Relaxed structures: SiC

The amount of Sn in SiC was varied, by putting it in place of one Si atom (site 1 of 7) in cells of 56 and 14 atoms. In each cell the atoms and the lattice relaxed.

SiC (R3m), relaxed in HSE06 (our DFT code):
{"group": "R3m", "cell": {"a": 3.074, "c": 52.767}, "sites": [["C", "3a", 0, 0, 0.1547], ["C", "3a", 0, 0, 0.3452], ["C", "3a", 0, 0, 0.4405], ["C", "3a", 0, 0, 0.5832], ["C", "3a", 0, 0, 0.7261], ["C", "3a", 0, 0, 0.869], ["C", "3a", 0, 0, 0.9643], ["Si", "3a", 0, 0, 0], ["Si", "3a", 0, 0, 0.1905], ["Si", "3a", 0, 0, 0.3809], ["Si", "3a", 0, 0, 0.4762], ["Si", "3a", 0, 0, 0.619], ["Si", "3a", 0, 0, 0.7619], ["Si", "3a", 0, 0, 0.9047]]}

SiC (R3m), relaxed in rev-vdW-DF2 (CP2K):
{"group": "R3m", "cell": {"a": 3.089, "c": 53.064}, "sites": [["C", "3a", 0, 0, 0.1547], ["C", "3a", 0, 0, 0.3452], ["C", "3a", 0, 0, 0.4405], ["C", "3a", 0, 0, 0.5832], ["C", "3a", 0, 0, 0.7261], ["C", "3a", 0, 0, 0.869], ["C", "3a", 0, 0, 0.9643], ["Si", "3a", 0, 0, 0], ["Si", "3a", 0, 0, 0.1904], ["Si", "3a", 0, 0, 0.3809], ["Si", "3a", 0, 0, 0.4762], ["Si", "3a", 0, 0, 0.619], ["Si", "3a", 0, 0, 0.7619], ["Si", "3a", 0, 0, 0.9047]]}

Sn substituting for Si (site 1 of 7) in SiC (R3m), 3.57% Sn, relaxed in HSE06 (our DFT code):
{"group": "R3m", "cell": {"a": 6.182, "c": 53.066}, "sites": [["C", "3a", 0, 0, 0.0397], ["C", "3a", 0, 0, 0.1312], ["C", "3a", 0, 0, 0.2724], ["C", "3a", 0, 0, 0.4171], ["C", "3a", 0, 0, 0.5593], ["C", "3a", 0, 0, 0.6547], ["C", "3a", 0, 0, 0.8452], ["C", "9b", 0, 0.5, 0.2736], ["C", "9b", 0.0001, 0.5, 0.0357], ["C", "9b", 0.0001, 0.5, 0.8453], ["C", "9b", 0.0006, 0.5003, 0.1314], ["C", "9b", 0.0009, 0.5005, 0.5592], ["C", "9b", 0.0028, 0.5014, 0.4176], ["C", "9b", 0.1796, 0.3593, 0.9866], ["Si", "3a", 0, 0, 0.0956], ["Si", "3a", 0, 0, 0.2372], ["Si", "3a", 0, 0, 0.3812], ["Si", "3a", 0, 0, 0.5237], ["Si", "3a", 0, 0, 0.6188], ["Si", "3a", 0, 0, 0.8097], ["Si", "9b", 0.0001, 0.5, 0.2378], ["Si", "9b", 0.0001, 0.5001, 0.8098], ["Si", "9b", 0.0002, 0.5001, 0.0959], ["Si", "9b", 0.0006, 0.5003, 0.5236], ["Si", "9b", 0.0023, 0.5012, 0.9996], ["Si", "9b", 0.0034, 0.5017, 0.382], ["Si", "9b", 0.169, 0.3379, 0.9515], ["Sn", "3a", 0, 0, 0.0003]]}

Sn substituting for Si (site 1 of 7) in SiC (R3m), 3.57% Sn, relaxed in PBEsol (our DFT code):
{"group": "R3m", "cell": {"a": 6.193, "c": 53.163}, "sites": [["C", "3a", 0, 0, 0.0398], ["C", "3a", 0, 0, 0.1312], ["C", "3a", 0, 0, 0.2724], ["C", "3a", 0, 0, 0.4171], ["C", "3a", 0, 0, 0.5593], ["C", "3a", 0, 0, 0.6547], ["C", "3a", 0, 0, 0.8451], ["C", "9b", 0, 0.5, 0.0357], ["C", "9b", 0, 0.5, 0.2736], ["C", "9b", 0.0001, 0.5001, 0.8453], ["C", "9b", 0.0007, 0.5003, 0.1314], ["C", "9b", 0.001, 0.5005, 0.5591], ["C", "9b", 0.0028, 0.5014, 0.4176], ["C", "9b", 0.1799, 0.3597, 0.9866], ["Si", "3a", 0, 0, 0.0955], ["Si", "3a", 0, 0, 0.2372], ["Si", "3a", 0, 0, 0.3812], ["Si", "3a", 0, 0, 0.5237], ["Si", "3a", 0, 0, 0.6188], ["Si", "3a", 0, 0, 0.8097], ["Si", "9b", 0.0001, 0.5, 0.2378], ["Si", "9b", 0.0002, 0.5001, 0.8098], ["Si", "9b", 0.0002, 0.5001, 0.0959], ["Si", "9b", 0.0006, 0.5003, 0.5236], ["Si", "9b", 0.002, 0.501, 0.9997], ["Si", "9b", 0.0037, 0.5019, 0.382], ["Si", "9b", 0.1689, 0.3379, 0.9515], ["Sn", "3a", 0, 0, 0.0004]]}

Sn substituting for Si (site 1 of 7) in SiC (R3m), 3.57% Sn, relaxed in r2SCAN (our DFT code):
{"group": "R3m", "cell": {"a": 6.193, "c": 53.172}, "sites": [["C", "3a", 0, 0, 0.0398], ["C", "3a", 0, 0, 0.1312], ["C", "3a", 0, 0, 0.2724], ["C", "3a", 0, 0, 0.4171], ["C", "3a", 0, 0, 0.5593], ["C", "3a", 0, 0, 0.6547], ["C", "3a", 0, 0, 0.8452], ["C", "9b", 0, 0.5, 0.2736], ["C", "9b", 0.0001, 0.5, 0.0357], ["C", "9b", 0.0001, 0.5, 0.8453], ["C", "9b", 0.0006, 0.5003, 0.1314], ["C", "9b", 0.0009, 0.5004, 0.5591], ["C", "9b", 0.0027, 0.5014, 0.4176], ["C", "9b", 0.1798, 0.3597, 0.9866], ["Si", "3a", 0, 0, 0.0956], ["Si", "3a", 0, 0, 0.2372], ["Si", "3a", 0, 0, 0.3812], ["Si", "3a", 0, 0, 0.5237], ["Si", "3a", 0, 0, 0.6188], ["Si", "3a", 0, 0, 0.8097], ["Si", "9b", 0.0001, 0.5, 0.2378], ["Si", "9b", 0.0001, 0.5, 0.8098], ["Si", "9b", 0.0001, 0.5, 0.0959], ["Si", "9b", 0.0006, 0.5003, 0.5236], ["Si", "9b", 0.0024, 0.5012, 0.9996], ["Si", "9b", 0.0034, 0.5017, 0.382], ["Si", "9b", 0.169, 0.3379, 0.9515], ["Sn", "3a", 0, 0, 0.0003]]}

Sn substituting for Si (site 1 of 7) in SiC (R3m), 14.3% Sn, relaxed in HSE06 (our DFT code):
14
Lattice="-3.1426 0 0 1.5713 -2.7216 0 1.5713 0.9072 18.061" pbc="T T T"
Sn 0 0 0.001
C -1.571 -0.907 0.927
Si -1.571 -0.907 2.767
C 0 -1.814 3.377
Si 0 -1.814 5.267
C -1.571 -0.907 5.888
Si -1.571 -0.907 7.772
C 0 0 8.387
Si 0 0 10.271
C 0 -1.814 10.888
Si 0 -1.814 12.772
C 1.571 -0.907 13.385
Si 1.571 -0.907 15.276
C 0 -1.814 15.877

Sn substituting for Si (site 1 of 7) in SiC (R3m), 14.3% Sn, relaxed in PBEsol (our DFT code):
14
Lattice="-3.1466 0 0 1.5733 -2.7251 0 1.5733 0.9084 18.0965" pbc="T T T"
C -1.573 -0.908 0.934
Si -1.573 -0.908 2.775
C 0 -1.817 3.385
Si 0 -1.817 5.279
C -1.573 -0.908 5.901
Si -1.573 -0.908 7.788
C 0 0 8.404
Si 0 0 10.292
C 0 -1.817 10.908
Si 0 -1.817 12.796
C 1.573 -0.908 13.41
Si 1.573 -0.908 15.306
C 0 -1.817 15.903
Sn -1.573 0.908 18.092

Sn substituting for Si (site 1 of 7) in SiC (R3m), 14.3% Sn, relaxed in r2SCAN (our DFT code):
14
Lattice="-3.1482 0 0 1.5741 -2.7264 0 1.5741 0.9088 18.1093" pbc="T T T"
Sn 0 0 0.001
C -1.574 -0.909 0.936
Si -1.574 -0.909 2.776
C 0 -1.818 3.389
Si 0 -1.818 5.282
C -1.574 -0.909 5.906
Si -1.574 -0.909 7.793
C 0 0 8.41
Si 0 0 10.298
C 0 -1.818 10.916
Si 0 -1.818 12.803
C 1.574 -0.909 13.419
Si 1.574 -0.909 15.315
C 0 -1.818 15.914

Sn substituting for Si (site 1 of 7) in SiC (R3m), 14.3% Sn, relaxed in rev-vdW-DF2 (CP2K):
14
Lattice="-3.1638 0 0 1.5819 -2.74 0 1.5819 0.9133 18.1881" pbc="T T T"
Sn 0 0 0.016
C -1.582 -0.913 0.945
Si -1.582 -0.913 2.79
C 0 -1.827 3.407
Si 0 -1.827 5.308
C -1.582 -0.913 5.934
Si -1.582 -0.913 7.827
C 0 0 8.446
Si 0 0 10.34
C 0 -1.827 10.96
Si 0 -1.827 12.854
C 1.582 -0.913 13.472
Si 1.582 -0.913 15.376
C 0 -1.827 15.976
